Relaxed structures: Ge13SiC2

In Ge13SiC2, one Ge atom in 26 (site 2 of 13) was replaced by As, Sb or Pb. All runs used one cell of 32 atoms, in which the atoms and the lattice relaxed.

Ge13SiC2 (P1), relaxed in r2SCAN:
32
Lattice="0.0002 7.6107 0.0004 1.666 -3.8056 -6.3984 -12.8591 1.9023 -0.0072" pbc="T T T"
Ge -10.21 1.902 -6.071
Ge -10.21 5.707 -6.071
Ge -2.92 0 -5.204
Ge -2.92 3.806 -5.204
Ge -5.836 -1.903 -5.049
Ge -5.836 1.902 -5.049
Ge -9.43 -0.001 -4.859
Ge -9.43 3.804 -4.859
C -0.912 0.001 -4.733
C -0.912 3.806 -4.732
C -3.863 -1.903 -4.519
C -3.863 1.902 -4.519
Ge -7.067 -0.001 -4.24
Ge -7.067 3.804 -4.24
Ge -0.435 -1.903 -3.719
Ge -0.435 1.903 -3.719
Ge -10.94 -0.001 -2.984
Ge -10.94 3.804 -2.983
Ge -3.906 1.902 -2.469
Ge -3.906 5.708 -2.469
Ge -7.179 3.805 -1.88
Ge -7.179 7.611 -1.879
Si -10.592 1.902 -1.633
Si -10.592 5.707 -1.633
Ge -1.678 1.903 -1.548
Ge -1.677 5.708 -1.548
Ge -4.877 0 -1.318
Ge -4.877 3.805 -1.317
Ge -8.267 1.902 -0.975
Ge -8.267 5.708 -0.975
Ge -1.431 3.806 -0.041
Ge -1.431 7.611 -0.041

Ge13SiC2 (P1), relaxed in PBEsol:
32
Lattice="0.0004 7.599 0.0003 1.6602 -3.7997 -6.3819 -12.826 1.8991 -0.0099" pbc="T T T"
Ge -10.207 1.899 -6.061
Ge -10.207 5.698 -6.061
Ge -2.915 0.001 -5.166
Ge -2.915 3.8 -5.166
Ge -5.787 -1.901 -5.039
Ge -5.787 1.899 -5.038
Ge -9.381 -0.001 -4.858
Ge -9.381 3.798 -4.858
C -0.925 0.001 -4.696
C -0.924 3.8 -4.696
C -3.822 -1.9 -4.523
C -3.822 1.9 -4.523
Ge -7.024 -0.001 -4.231
Ge -7.024 3.799 -4.231
Ge -0.453 -1.9 -3.741
Ge -0.453 1.9 -3.741
Ge -10.923 -0.001 -3.002
Ge -10.923 3.798 -3.002
Ge -3.89 1.901 -2.482
Ge -3.89 5.701 -2.482
Ge -7.16 3.798 -1.863
Ge -7.16 7.598 -1.863
Si -10.589 1.898 -1.643
Si -10.588 5.698 -1.643
Ge -1.665 1.9 -1.548
Ge -1.664 5.699 -1.548
Ge -4.853 0.001 -1.299
Ge -4.853 3.801 -1.299
Ge -8.272 1.898 -0.97
Ge -8.272 5.698 -0.97
Ge -1.458 3.799 -0.012
Ge -1.458 7.599 -0.012

Ge13SiC2 (P1), relaxed in r2SCAN+rVV10:
32
Lattice="0.0002 7.583 0.0004 1.6597 -3.7918 -6.3767 -12.8209 1.8953 -0.0099" pbc="T T T"
Ge -10.185 1.895 -6.053
Ge -10.184 5.686 -6.053
Ge -2.913 0 -5.186
Ge -2.913 3.792 -5.186
Ge -5.816 -1.896 -5.036
Ge -5.816 1.895 -5.036
Ge -9.396 -0.001 -4.847
Ge -9.396 3.79 -4.847
C -0.913 0 -4.711
C -0.912 3.792 -4.711
C -3.848 -1.896 -4.509
C -3.848 1.895 -4.509
Ge -7.042 -0.001 -4.227
Ge -7.042 3.791 -4.227
Ge -0.436 -1.896 -3.707
Ge -0.435 1.896 -3.707
Ge -10.908 -0.001 -2.983
Ge -10.908 3.791 -2.982
Ge -3.895 1.896 -2.462
Ge -3.894 5.688 -2.462
Ge -7.16 3.791 -1.874
Ge -7.16 7.583 -1.873
Si -10.566 1.895 -1.633
Si -10.566 5.686 -1.633
Ge -1.671 1.896 -1.542
Ge -1.671 5.687 -1.541
Ge -4.863 0 -1.311
Ge -4.862 3.792 -1.311
Ge -8.25 1.895 -0.973
Ge -8.249 5.687 -0.973
Ge -1.429 3.792 -0.037
Ge -1.429 7.583 -0.037

Ge13SiC2 (P1), relaxed in PBEsol0:
32
Lattice="-0.0006 7.4936 0.0001 1.6503 -3.747 -6.3658 -12.7198 1.8744 -0.0033" pbc="T T T"
Ge -10.104 1.873 -6.043
Ge -10.104 5.62 -6.043
Ge -2.886 0.001 -5.169
Ge -2.886 3.748 -5.169
Ge -5.761 -1.873 -5.047
Ge -5.761 1.874 -5.047
Ge -9.307 0 -4.838
Ge -9.308 3.746 -4.838
C -0.906 0.001 -4.695
C -0.906 3.748 -4.695
C -3.81 -1.873 -4.492
C -3.81 1.873 -4.492
Ge -6.971 0 -4.209
Ge -6.972 3.746 -4.209
Ge -0.422 -1.873 -3.694
Ge -0.423 1.874 -3.694
Ge -10.807 0 -2.984
Ge -10.807 3.747 -2.984
Ge -3.871 1.875 -2.459
Ge -3.871 5.622 -2.459
Ge -7.111 3.746 -1.887
Ge -7.112 7.493 -1.887
Si -10.49 1.874 -1.621
Si -10.491 5.62 -1.621
Ge -1.666 1.874 -1.538
Ge -1.666 5.621 -1.538
Ge -4.838 3.748 -1.29
Ge -4.838 7.495 -1.29
Ge -8.183 1.872 -0.958
Ge -8.184 5.619 -0.958
Ge -1.425 3.748 -0.026
Ge -1.425 7.494 -0.026

Ge13SiC2 (P1), relaxed in HSE06:
32
Lattice="-0.0003 7.5599 -0.0001 1.6619 -3.7799 -6.4283 -12.8121 1.8905 -0.0037" pbc="T T T"
Ge -10.169 1.89 -6.105
Ge -10.17 5.67 -6.105
Ge -2.902 0.001 -5.225
Ge -2.902 3.781 -5.225
Ge -5.81 -1.89 -5.096
Ge -5.811 1.89 -5.096
Ge -9.379 -0.001 -4.884
Ge -9.379 3.779 -4.884
C -0.906 0.001 -4.748
C -0.906 3.781 -4.748
C -3.844 -1.89 -4.53
C -3.844 1.89 -4.53
Ge -7.022 0 -4.243
Ge -7.022 3.78 -4.243
Ge -0.42 -1.889 -3.729
Ge -0.42 1.891 -3.729
Ge -10.88 0 -3.006
Ge -10.88 3.78 -3.006
Ge -3.904 1.891 -2.485
Ge -3.904 5.671 -2.485
Ge -7.167 3.78 -1.909
Ge -7.167 7.56 -1.909
Si -10.566 1.89 -1.636
Ge -1.684 1.891 -1.559
Si -10.566 5.67 -1.636
Ge -1.684 5.671 -1.559
Ge -4.878 3.781 -1.304
Ge -4.878 7.561 -1.304
Ge -8.24 1.889 -0.965
Ge -8.241 5.669 -0.965
Ge -1.431 3.781 -0.033
Ge -1.431 7.561 -0.033

As substituting for Ge (site 2 of 13) in Ge13SiC2 (P1), 1 in 26, relaxed in r2SCAN:
32
Lattice="0.0144 7.9218 -0.0633 1.6242 -3.906 -6.2763 -12.833 1.9575 -0.0866" pbc="T T T"
Ge -10.217 1.954 -6.045
Ge -10.217 5.894 -5.999
Ge -2.797 4.638 -5.321
Ge -2.978 0.011 -5.106
C -0.986 4.87 -5.057
Ge -5.856 1.859 -5.017
Ge -5.866 5.963 -5.009
Ge -9.499 -0.019 -4.842
Ge -9.433 3.905 -4.843
C -0.912 -0.003 -4.626
C -3.92 -1.805 -4.436
C -4.008 1.589 -4.448
Ge -7.014 3.903 -4.295
Ge -7.166 -0.04 -4.223
As -0.411 1.827 -3.855
Ge -0.443 -1.741 -3.67
Ge -10.96 3.778 -2.953
Ge -10.949 7.882 -3.003
Ge -3.857 1.932 -2.526
Ge -3.905 5.968 -2.434
Ge -7.136 3.894 -1.916
Ge -7.183 7.875 -1.902
Si -10.601 5.841 -1.765
Ge -1.585 1.932 -1.661
Si -10.533 1.88 -1.597
Ge -1.676 6.004 -1.521
Ge -4.812 3.915 -1.383
Ge -4.896 0.03 -1.314
Ge -8.254 5.851 -1.098
Ge -8.215 1.944 -1.007
Ge -1.419 3.935 -0.139
Ge -1.394 8.024 -0.108

As substituting for Ge (site 2 of 13) in Ge13SiC2 (P1), 1 in 26, relaxed in PBEsol:
32
Lattice="0.0056 7.9153 -0.0572 1.624 -3.9093 -6.258 -12.7998 1.9701 -0.085" pbc="T T T"
Ge -10.218 1.961 -6.021
Ge -10.212 5.883 -5.951
Ge -2.825 4.577 -5.261
Ge -2.958 -0.008 -5.088
Ge -5.801 1.875 -5.013
C -1.003 4.854 -5.016
Ge -5.845 -1.938 -4.925
Ge -9.458 -0.007 -4.84
Ge -9.386 3.898 -4.82
C -0.919 -0.009 -4.606
C -3.948 1.612 -4.462
C -3.895 -1.8 -4.426
Ge -6.968 3.91 -4.286
Ge -7.127 -0.012 -4.22
As -0.427 1.832 -3.877
Ge -0.444 -1.736 -3.658
Ge -10.947 3.779 -2.951
Ge -10.924 7.885 -2.993
Ge -3.835 1.936 -2.531
Ge -3.913 5.975 -2.431
Ge -7.113 3.901 -1.897
Ge -7.18 7.886 -1.884
Si -10.601 5.843 -1.762
Si -10.533 1.888 -1.582
Ge -1.567 1.921 -1.648
Ge -1.678 6.001 -1.504
Ge -4.776 3.912 -1.373
Ge -4.875 0.045 -1.308
Ge -8.258 5.859 -1.101
Ge -8.218 1.961 -0.999
Ge -1.454 3.926 -0.129
Ge -1.421 8.004 -0.071

As substituting for Ge (site 2 of 13) in Ge13SiC2 (P1), 1 in 26, relaxed in r2SCAN+rVV10:
32
Lattice="0.0093 7.8887 -0.0566 1.6186 -3.8958 -6.2539 -12.793 1.9574 -0.0905" pbc="T T T"
Ge -10.192 1.95 -6.023
Ge -10.195 5.869 -5.969
Ge -2.807 4.59 -5.283
Ge -2.965 0.006 -5.089
Ge -5.829 1.859 -5.007
C -0.996 4.838 -5.026
Ge -5.862 -1.947 -4.928
Ge -9.464 -0.015 -4.831
Ge -9.399 3.889 -4.823
C -0.912 -0.008 -4.608
C -3.909 -1.799 -4.421
C -3.976 1.603 -4.445
Ge -6.989 3.888 -4.281
Ge -7.14 -0.03 -4.214
As -0.413 1.824 -3.849
Ge -0.444 -1.739 -3.652
Ge -10.921 7.851 -2.994
Ge -10.932 3.765 -2.947
Ge -3.842 1.926 -2.516
Ge -3.901 5.945 -2.419
Ge -7.116 3.881 -1.907
Ge -7.169 7.85 -1.892
Si -10.576 5.82 -1.761
Ge -1.576 1.924 -1.653
Si -10.51 1.874 -1.593
Ge -1.676 5.978 -1.508
Ge -4.797 3.897 -1.374
Ge -4.882 0.033 -1.308
Ge -8.236 5.832 -1.098
Ge -8.199 1.942 -1.003
Ge -1.419 3.916 -0.135
Ge -1.399 7.985 -0.094

As substituting for Ge (site 2 of 13) in Ge13SiC2 (P1), 1 in 26, relaxed in HSE06:
32
Lattice="0.0144 7.9148 -0.0749 1.6255 -3.8934 -6.2779 -12.8473 1.956 -0.0906" pbc="T T T"
Ge -10.24 1.961 -6.052
Ge -10.236 5.896 -6.006
Ge -2.78 4.694 -5.37
Ge -2.977 0.029 -5.107
C -0.984 4.866 -5.059
Ge -5.845 1.856 -5.028
Ge -5.876 -1.949 -4.947
Ge -9.507 -0.008 -4.846
Ge -9.444 3.909 -4.848
C -0.918 0.005 -4.625
C -3.998 1.61 -4.468
C -3.924 -1.791 -4.439
Ge -7.018 3.902 -4.316
Ge -7.171 -0.03 -4.227
As -0.412 1.828 -3.866
Ge -0.442 -1.727 -3.672
Ge -10.978 3.774 -2.96
Ge -10.96 7.883 -3.017
Ge -3.864 1.916 -2.544
Ge -3.901 5.956 -2.458
Ge -7.142 3.896 -1.929
Ge -7.205 7.868 -1.914
Si -10.623 5.841 -1.772
Ge -1.588 1.916 -1.67
Si -10.55 1.884 -1.591
Ge -1.673 5.991 -1.529
Ge -4.812 3.902 -1.39
Ge -4.91 0.022 -1.325
Ge -8.275 5.849 -1.103
Ge -8.229 1.954 -1.006
Ge -1.436 3.918 -0.133
Ge -1.4 8.013 -0.115

Sb substituting for Ge (site 2 of 13) in Ge13SiC2 (P1), 1 in 26, relaxed in r2SCAN:
32
Lattice="0.0021 7.733 -0.0043 1.6533 -3.8625 -6.4091 -12.8662 1.9298 -0.0339" pbc="T T T"
Ge -10.219 1.926 -6.087
Ge -10.217 5.806 -6.087
Ge -2.966 -0.066 -5.23
Ge -2.961 3.942 -5.237
Ge -5.875 -1.933 -5.055
Ge -5.836 1.935 -5.077
Ge -9.436 0.002 -4.888
Ge -9.428 3.864 -4.905
C -0.948 -0.178 -4.792
C -0.945 4.062 -4.803
C -3.896 -1.932 -4.527
C -3.852 1.93 -4.541
Ge -7.059 0.012 -4.27
Ge -7.055 3.856 -4.265
Ge -0.454 -1.93 -3.75
Sb -0.431 1.935 -3.792
Ge -10.963 -0.003 -3.013
Ge -10.804 3.862 -2.922
Ge -3.959 1.932 -2.501
Ge -3.938 5.796 -2.471
Ge -7.215 3.861 -1.901
Ge -7.19 7.737 -1.912
Si -10.58 1.892 -1.634
Si -10.576 5.834 -1.636
Ge -1.759 1.934 -1.508
Ge -1.701 5.799 -1.548
Ge -4.888 0.005 -1.343
Ge -4.901 3.858 -1.345
Ge -8.248 1.921 -0.984
Ge -8.238 5.811 -0.998
Ge -1.419 3.85 -0.064
Ge -1.418 7.753 -0.068

Sb substituting for Ge (site 2 of 13) in Ge13SiC2 (P1), 1 in 26, relaxed in PBEsol:
32
Lattice="0.0056 7.7162 -0.0082 1.6451 -3.8501 -6.4004 -12.8285 1.9198 -0.0383" pbc="T T T"
Ge -10.216 1.921 -6.08
Ge -10.209 5.788 -6.082
Ge -2.952 -0.068 -5.217
Ge -2.946 3.937 -5.23
Ge -5.78 1.931 -5.085
Ge -5.839 -1.929 -5.045
Ge -9.388 -0.001 -4.899
Ge -9.38 3.851 -4.911
C -0.958 -0.184 -4.774
C -0.953 4.065 -4.791
C -3.809 1.924 -4.551
C -3.87 -1.928 -4.533
Ge -7.02 0.022 -4.267
Ge -7.014 3.841 -4.263
Ge -0.464 -1.924 -3.755
Sb -0.433 1.935 -3.799
Ge -10.933 -0.007 -3.035
Ge -10.763 3.851 -2.929
Ge -3.941 1.923 -2.52
Ge -3.923 5.778 -2.489
Ge -7.201 3.847 -1.896
Ge -7.168 7.727 -1.91
Si -10.576 1.88 -1.639
Si -10.567 5.824 -1.641
Ge -1.748 1.928 -1.505
Ge -1.687 5.785 -1.543
Ge -4.863 0.003 -1.338
Ge -4.879 3.843 -1.342
Ge -8.254 1.916 -0.972
Ge -8.234 5.802 -1
Ge -1.439 7.737 -0.053
Ge -1.443 3.839 -0.047

Sb substituting for Ge (site 2 of 13) in Ge13SiC2 (P1), 1 in 26, relaxed in r2SCAN+rVV10:
32
Lattice="0.0024 7.7085 -0.0046 1.6466 -3.8499 -6.3874 -12.8246 1.9232 -0.0363" pbc="T T T"
Ge -10.191 1.92 -6.067
Ge -10.188 5.786 -6.067
Ge -2.958 -0.064 -5.211
Ge -2.953 3.928 -5.22
Ge -5.814 1.929 -5.066
Ge -5.855 -1.927 -5.039
Ge -9.4 0.001 -4.876
Ge -9.392 3.851 -4.893
C -0.948 -0.177 -4.77
C -0.945 4.048 -4.782
C -3.881 -1.926 -4.515
C -3.833 1.924 -4.531
Ge -7.032 0.015 -4.258
Ge -7.028 3.843 -4.253
Sb -0.43 1.93 -3.782
Ge -0.454 -1.924 -3.736
Ge -10.929 -0.003 -3.012
Ge -10.769 3.85 -2.919
Ge -3.947 1.925 -2.494
Ge -3.925 5.776 -2.464
Ge -7.194 3.847 -1.896
Ge -7.168 7.715 -1.907
Si -10.552 1.885 -1.633
Si -10.548 5.817 -1.636
Ge -1.751 1.927 -1.503
Ge -1.693 5.78 -1.54
Ge -4.872 0.004 -1.337
Ge -4.886 3.845 -1.338
Ge -8.227 1.915 -0.981
Ge -8.216 5.793 -0.999
Ge -1.417 3.837 -0.06
Ge -1.415 7.728 -0.065

Sb substituting for Ge (site 2 of 13) in Ge13SiC2 (P1), 1 in 26, relaxed in HSE06:
32
Lattice="0.0002 7.7484 -0.0001 1.649 -3.8741 -6.4035 -12.858 1.9368 -0.0411" pbc="T T T"
Ge -10.227 1.927 -6.081
Ge -10.223 5.818 -6.077
Ge -2.955 -0.084 -5.223
Ge -2.953 3.96 -5.224
Ge -5.861 -1.941 -5.056
Ge -5.81 1.94 -5.074
Ge -9.427 0.002 -4.885
Ge -9.428 3.869 -4.903
C -0.953 -0.203 -4.791
C -0.951 4.079 -4.792
C -3.893 -1.939 -4.524
C -3.833 1.937 -4.54
Ge -7.047 0.013 -4.277
Ge -7.053 3.86 -4.268
Ge -0.465 -1.936 -3.761
Sb -0.457 1.94 -3.818
Ge -10.964 0 -3.014
Ge -10.822 3.874 -2.93
Ge -3.944 1.939 -2.506
Ge -3.937 5.809 -2.467
Ge -7.212 3.869 -1.901
Ge -7.187 7.753 -1.912
Si -10.584 1.903 -1.637
Si -10.578 5.845 -1.636
Ge -1.743 1.94 -1.513
Ge -1.7 5.811 -1.538
Ge -4.882 0.013 -1.339
Ge -4.898 3.861 -1.338
Ge -8.251 1.923 -0.989
Ge -8.24 5.823 -0.997
Ge -1.434 3.848 -0.053
Ge -1.432 7.777 -0.054

Pb substituting for Ge (site 2 of 13) in Ge13SiC2 (P1), 1 in 26, relaxed in r2SCAN:
32
Lattice="0.0014 7.6818 0.0005 1.6725 -3.841 -6.4398 -12.94 1.9181 -0.0141" pbc="T T T"
Ge -10.292 1.906 -6.108
Ge -10.286 5.769 -6.108
Ge -2.959 -0.063 -5.26
Ge -2.956 3.907 -5.261
Ge -5.887 -1.921 -5.075
Ge -5.85 1.917 -5.083
Ge -9.502 -0.002 -4.884
Ge -9.461 3.836 -4.93
C -0.963 -0.176 -4.831
C -0.961 4.021 -4.831
C -3.918 -1.918 -4.546
C -3.876 1.912 -4.545
Ge -7.117 0.006 -4.284
Ge -7.096 3.83 -4.285
Ge -0.47 -1.919 -3.782
Pb -0.381 1.922 -3.722
Ge -11.035 -0.002 -3.008
Ge -10.779 3.839 -2.925
Ge -3.968 1.921 -2.494
Ge -3.939 5.757 -2.482
Ge -7.251 3.84 -1.909
Ge -7.216 7.678 -1.912
Si -10.623 1.885 -1.616
Si -10.626 5.792 -1.613
Ge -1.702 5.761 -1.552
Ge -1.784 1.923 -1.48
Ge -4.918 -0.001 -1.343
Ge -4.94 3.839 -1.346
Ge -8.289 1.901 -0.974
Ge -8.291 5.775 -0.974
Ge -1.462 3.816 -0.046
Ge -1.459 7.71 -0.047

Pb substituting for Ge (site 2 of 13) in Ge13SiC2 (P1), 1 in 26, relaxed in PBEsol:
32
Lattice="0.0016 7.673 -0.0002 1.6611 -3.836 -6.4218 -12.9105 1.9156 -0.0292" pbc="T T T"
Ge -10.299 1.899 -6.104
Ge -10.292 5.768 -6.106
Ge -2.959 -0.057 -5.24
Ge -2.954 3.897 -5.24
Ge -5.857 -1.919 -5.059
Ge -5.814 1.916 -5.08
Ge -9.422 3.831 -4.961
Ge -9.464 -0.002 -4.895
C -0.976 -0.174 -4.8
C -0.973 4.016 -4.799
C -3.849 1.911 -4.556
C -3.896 -1.916 -4.548
Ge -7.086 0.011 -4.284
Ge -7.067 3.823 -4.283
Ge -0.482 -1.916 -3.775
Pb -0.367 1.92 -3.715
Ge -11.018 -0.001 -3.031
Ge -10.727 3.835 -2.942
Ge -3.965 1.92 -2.515
Ge -3.933 5.748 -2.495
Ge -7.253 3.833 -1.902
Ge -7.201 7.67 -1.906
Si -10.62 1.879 -1.631
Si -10.625 5.79 -1.63
Ge -1.784 1.922 -1.478
Ge -1.697 5.755 -1.541
Ge -4.895 -0.002 -1.343
Ge -4.93 3.834 -1.348
Ge -8.296 1.893 -0.969
Ge -8.299 5.772 -0.978
Ge -1.485 3.811 -0.032
Ge -1.482 7.703 -0.033

Pb substituting for Ge (site 2 of 13) in Ge13SiC2 (P1), 1 in 26, relaxed in r2SCAN+rVV10:
32
Lattice="0.0015 7.6512 0.0006 1.6664 -3.8258 -6.4191 -12.8999 1.9104 -0.0157" pbc="T T T"
Ge -10.266 1.898 -6.09
Ge -10.26 5.746 -6.09
Ge -2.952 -0.059 -5.241
Ge -2.949 3.888 -5.243
Ge -5.867 -1.913 -5.061
Ge -5.828 1.909 -5.072
Ge -9.468 -0.002 -4.872
Ge -9.425 3.82 -4.92
C -0.964 -0.173 -4.81
C -0.961 4.003 -4.81
C -3.903 -1.91 -4.535
C -3.858 1.904 -4.537
Ge -7.092 0.007 -4.272
Ge -7.07 3.813 -4.271
Ge -0.47 -1.911 -3.768
Pb -0.377 1.914 -3.708
Ge -11.003 -0.002 -3.006
Ge -10.741 3.823 -2.923
Ge -3.955 1.913 -2.489
Ge -3.927 5.734 -2.475
Ge -7.231 3.824 -1.902
Ge -7.195 7.647 -1.907
Si -10.597 1.877 -1.614
Si -10.599 5.769 -1.612
Ge -1.778 1.916 -1.474
Ge -1.695 5.738 -1.546
Ge -4.902 -0.001 -1.337
Ge -4.925 3.823 -1.339
Ge -8.27 1.892 -0.97
Ge -8.271 5.752 -0.972
Ge -1.46 3.802 -0.041
Ge -1.457 7.678 -0.043

Pb substituting for Ge (site 2 of 13) in Ge13SiC2 (P1), 1 in 26, relaxed in PBEsol0:
32
Lattice="0.0013 7.5729 0.0003 1.6506 -3.7864 -6.3924 -12.7964 1.891 -0.0207" pbc="T T T"
Ge -10.188 1.877 -6.068
Ge -10.181 5.69 -6.067
Ge -2.925 -0.048 -5.221
Ge -2.921 3.841 -5.223
Ge -5.821 -1.896 -5.052
Ge -5.784 1.889 -5.071
Ge -9.378 -0.001 -4.857
Ge -9.333 3.78 -4.912
C -0.952 -0.15 -4.784
C -0.949 3.942 -4.783
C -3.87 -1.89 -4.519
C -3.83 1.887 -4.52
Ge -7.024 0.007 -4.242
Ge -7 3.771 -4.236
Ge -0.455 -1.891 -3.76
Pb -0.362 1.895 -3.671
Ge -10.909 -0.002 -3.009
Ge -10.643 3.785 -2.927
Ge -3.94 1.895 -2.491
Ge -3.902 5.674 -2.48
Ge -7.185 3.783 -1.902
Ge -7.145 7.57 -1.91
Si -10.526 1.856 -1.61
Si -10.53 5.713 -1.608
Ge -1.685 5.681 -1.553
Ge -1.782 1.897 -1.475
Ge -4.871 -0.005 -1.323
Ge -4.896 3.788 -1.324
Ge -8.215 1.87 -0.955
Ge -8.215 5.695 -0.963
Ge -1.449 3.766 -0.043
Ge -1.446 7.599 -0.044

Pb substituting for Ge (site 2 of 13) in Ge13SiC2 (P1), 1 in 26, relaxed in HSE06:
32
Lattice="0.0005 7.6429 0.0002 1.6676 -3.8215 -6.4564 -12.9084 1.9098 -0.0167" pbc="T T T"
Ge -10.27 1.896 -6.129
Ge -10.264 5.744 -6.129
Ge -2.95 -0.053 -5.271
Ge -2.947 3.878 -5.271
Ge -5.87 -1.911 -5.105
Ge -5.836 1.908 -5.124
Ge -9.423 3.818 -4.955
Ge -9.466 0 -4.901
C -0.958 -0.155 -4.835
C -0.956 3.98 -4.833
C -3.906 -1.909 -4.557
C -3.87 1.906 -4.559
Ge -7.086 0.01 -4.286
Ge -7.063 3.808 -4.285
Ge -0.452 -1.91 -3.793
Pb -0.36 1.912 -3.695
Ge -10.996 -0.001 -3.026
Ge -10.727 3.821 -2.94
Ge -3.983 1.914 -2.517
Ge -3.941 5.727 -2.504
Ge -7.245 3.819 -1.931
Ge -7.205 7.641 -1.935
Si -10.608 1.873 -1.617
Ge -1.71 5.732 -1.566
Si -10.612 5.768 -1.616
Ge -1.812 1.914 -1.488
Ge -4.915 -0.004 -1.335
Ge -4.942 3.823 -1.337
Ge -8.273 1.89 -0.966
Ge -8.274 5.747 -0.975
Ge -1.463 3.798 -0.043
Ge -1.462 7.67 -0.044
